Na2InCl3 (P-3m1)

This crystal was modelled from Ag2AuCl3 (P-3m1; itself made from AgCl by substitution) by replacing Ag by Na, then replacing Au by In.

How was it computed?
The geometry is from PBEsol (GPAW, 550 eV cutoff) under symmetry constraints. Single-point runs followed with the hybrid HSE06@PBE (GPAW). Values from the machine-learned potential PET-OMAD-S follow a separate relaxation.

Computing times, on virtual CPUs of a shared server
Method | k-points | One run
PBEsol (GPAW) | 10×10×4 | 2.8 min on 2 CPUs
HSE06@PBE (GPAW) | 6×6×2 | 3.2 min on 2 CPUs
PET-OMAD-S | n/a | under 1 s on 1 CPU
One run is the wall time to compute the 6-atom cell from scratch, at fixed geometry with those k-points, plus any analysis of its bands, orbitals and charges, which differs between methods.

Where are the atoms?
data_Na2InCl3
_symmetry_space_group_name_H-M 'P-3m1'
_symmetry_Int_Tables_number 164
_cell_length_a 4.02
_cell_length_b 4.02
_cell_length_c 10.496
_cell_angle_alpha 90
_cell_angle_beta 90
_cell_angle_gamma 120
loop_
_atom_site_label
_atom_site_fract_x
_atom_site_fract_y
_atom_site_fract_z
Cl1 0.3333 0.6667 0.1986
Cl2 0 0 0.5
Na1 0.6667 0.3333 0.3483
In1 0 0 0

Na has 6 Cl at 2.80 to 2.82 Å; In has 6 Cl at 3.12 Å.

What does the calculation predict?
Band gap (eV): PBEsol gives 2.62, HSE06@PBE gives 3.39
Formation energy (eV/atom): PBEsol gives −1.477, PET-OMAD-S gives −1.461
Volume per atom (Å³): PBEsol gives 24.49, PET-OMAD-S gives 24.74
Bulk modulus (GPa): PET-OMAD-S gives 24
Harmonic-mean electron mass (m_e): PBEsol gives 0.790

In PBEsol the gap is indirect; the valence edge is mainly In s and Cl p; the conduction edge is mainly In p and Cl p.

What is known of its stability?
At 0 K, PET-OMAD-S finds no imaginary vibration in a supercell of 24 atoms.